Relaxed structures: Mn2ZrSnO6

In Mn2ZrSnO6, one Sn atom in 4 was replaced by Sb or Bi. All runs used one cell of 40 atoms, in which the atoms and the lattice relaxed.

Sb substituting for Sn in Mn2ZrSnO6 (R3), 1 in 4, spin-polarized, relaxed in PBEsol (VASP):
{"group": "R3", "cell": {"a": 10.716, "c": 14.306}, "sites": [["Mn", "3a", 0, 0, 0.1378], ["Mn", "3a", 0, 0, 0.6388], ["Mn", "9b", 0.0007, 0.5011, 0.6394], ["Mn", "9b", 0.1678, 0.8303, 0.4695], ["O", "9b", 0.0051, 0.153, 0.2513], ["O", "9b", 0.0068, 0.3531, 0.7519], ["O", "9b", 0.0081, 0.654, 0.256], ["O", "9b", 0.0087, 0.8266, 0.0866], ["O", "9b", 0.0113, 0.1861, 0.5871], ["O", "9b", 0.0116, 0.8553, 0.7535], ["O", "9b", 0.1593, 0.6825, 0.0854], ["O", "9b", 0.1739, 0.4871, 0.5869], ["Sb", "3a", 0, 0, 0.3533], ["Sn", "9b", 0.1658, 0.3339, 0.6845], ["Zr", "3a", 0, 0, 0.8537], ["Zr", "9b", 0.0006, 0.5017, 0.8533]]}

Bi substituting for Sn in Mn2ZrSnO6 (R3), 1 in 4, spin-polarized, relaxed in PBEsol (VASP):
{"group": "R3", "cell": {"a": 10.733, "c": 14.305}, "sites": [["Bi", "3a", 0, 0, 0.3662], ["Mn", "3a", 0, 0, 0.1507], ["Mn", "3a", 0, 0, 0.6406], ["Mn", "9b", 0.1666, 0.8329, 0.9716], ["Mn", "9b", 0.1702, 0.3417, 0.4693], ["O", "9b", 0.001, 0.1493, 0.2438], ["O", "9b", 0.0025, 0.3534, 0.7488], ["O", "9b", 0.0046, 0.8368, 0.0891], ["O", "9b", 0.0066, 0.652, 0.2572], ["O", "9b", 0.0098, 0.1853, 0.5865], ["O", "9b", 0.0169, 0.8588, 0.7538], ["O", "9b", 0.1437, 0.6863, 0.0842], ["O", "9b", 0.1723, 0.4867, 0.5858], ["Sn", "9b", 0.1664, 0.3373, 0.6852], ["Zr", "3a", 0, 0, 0.8541], ["Zr", "9b", 0.0011, 0.5037, 0.854]]}
